Relaxed structures: LuScCu2Si2

In LuScCu2Si2, every Sc atom was replaced by Y, Ce or Dy. Each began in the structure of LuScCu2Si2, and the atoms and the lattice relaxed within its symmetry.

LuScCu2Si2 (P-6m2), unstable to distortion according to a learned potential, relaxed in PBEsol (VASP):
{"group": "P-6m2", "cell": {"a": 4.06, "c": 13.592}, "sites": [["Cu", "1c", "1/3", "2/3", 0], ["Cu", "1d", "1/3", "2/3", 0.5], ["Cu", "2i", "2/3", "1/3", 0.2266], ["Lu", "2g", 0, 0, 0.369], ["Sc", "2g", 0, 0, 0.1191], ["Si", "1e", "2/3", "1/3", 0], ["Si", "1f", "2/3", "1/3", 0.5], ["Si", "2h", "1/3", "2/3", 0.2391]]}

YLuCu2Si2 (P-6m2), held on the lattice of LuScCu2Si2, relaxed in PBEsol (VASP):
{"group": "P-6m2", "cell": {"a": 4.059, "c": 13.593}, "sites": [["Cu", "1c", "1/3", "2/3", 0], ["Cu", "1d", "1/3", "2/3", 0.5], ["Cu", "2i", "2/3", "1/3", 0.2649], ["Lu", "2g", 0, 0, 0.3788], ["Si", "1e", "2/3", "1/3", 0], ["Si", "1f", "2/3", "1/3", 0.5], ["Si", "2h", "1/3", "2/3", 0.2574], ["Y", "2g", 0, 0, 0.1288]]}
